Relaxed structures: Zr2Ge2SeS

In Zr2Ge2SeS, every Zr atom was replaced by Ti, Sn or Hf. Each began in the structure of Zr2Ge2SeS, and the atoms and the lattice relaxed within its symmetry.

Ti2Ge2SeS (P4mm), held on the lattice of Zr2Ge2SeS, relaxed in LDA (VASP):
{"group": "P4mm", "cell": {"a": 3.616, "c": 8.094}, "sites": [["Ge", "2c", 0, 0.5, 0.998], ["S", "1a", 0, 0, 0.6287], ["Se", "1b", 0.5, 0.5, 0.3796], ["Ti", "1a", 0, 0, 0.2625], ["Ti", "1b", 0.5, 0.5, 0.7331]]}
